Computed properties of ZrTiAs2 (R3m)

The starting structure is a calculated one from the Alexandria database (agm005103793).

r2SCAN: meta-GGA DFT (VASP), gave the structure
HSE06: hybrid DFT (VASP), at the r2SCAN geometry
PBEsol: plane-wave DFT (VASP), relaxed for itself
PET-OMat-S: machine-learned potential, relaxed for itself

Computing times, on virtual CPUs of a shared Intel Xeon server
Method | k-points | One run
r2SCAN (VASP) | 11×11×11 | not given
r2SCAN (GPAW) | 11×11×11 | 5.2 min on 8 CPUs
PBEsol (VASP) | 11×11×11 | not given
MS-B86bl (VASP) | 11×11×11 | not given
HSE06 (VASP) | 10×10×10 | not given
PET-OMat-S | n/a | under 1 s on 1 CPU
PBEsol+DMFT (w2dynamics) | 10×10×10 | not given
One run is the wall time to compute the 4-atom cell from scratch, at fixed geometry with those k-points, plus any analysis of its bands, orbitals and charges, which differs between methods. HSE06 (VASP) takes its exact exchange from every second k-point along each axis. DMFT's k-points and times are for primitive cells, which can have fewer atoms, and one run covers its bands and all the iterations of its loop.

The Fermi velocity is from interpolated bands, which at times puts it 10 to 20% too low. HSE06 tends to make a metal's bands too wide and its moments too large, so a GGA is often nearer to measurement. The density of states is a broadened average over interpolated bands, and can be 20% or more from the value at the Fermi level itself.

Property | Method and value
Formation energy (eV/atom) | r2SCAN gives −1.124, PBEsol gives −1.032, PET-OMat-S gives −0.970
Volume per atom (Å³) | r2SCAN gives 18.99, PBEsol gives 18.45, PET-OMat-S gives 19.12
Bulk modulus (GPa) | PET-OMat-S gives 117
Density of states at E_F (states/eV per atom) | r2SCAN gives 0.29, HSE06 gives 0.17, PBEsol gives 0.28
Highest phonon at Γ (cm⁻¹) | PBEsol gives 301, PET-OMat-S gives 283
Mean Fermi velocity (10⁵ m/s) | r2SCAN gives 2.7, HSE06 gives 2.9, PBEsol gives 2.8

It has no band gap in r2SCAN, and the states at the Fermi level are mainly Ti d and Zr d. It has none in HSE06 either. Dynamical mean-field theory (PBEsol+DMFT in w2dynamics; U = 3.7 eV and J = 0.57 eV on Ti d; a static U of 2 eV on As p) describes the paramagnet at 600 K. Such results depend on U and J, and some true Mott insulators stay metals. The paramagnet is a Fermi liquid. It has a mass enhancement of 1.1 and no large unscreened d moment.

At 0 K, PBEsol finds no imaginary vibration at the zone centre.

The crystal is trigonal (R3m). Its primitive cell in fractional coordinates:
a, b, c = 3.707, 3.707, 6.733 Å; α, β, γ = 105.98°, 90°, 60°
Ti 0.8232 0.3537 0.5305
As 0.5753 0.8495 0.2742
As 0.4166 0.1668 0.7502
Zr 0.9999 0.0002 0.0003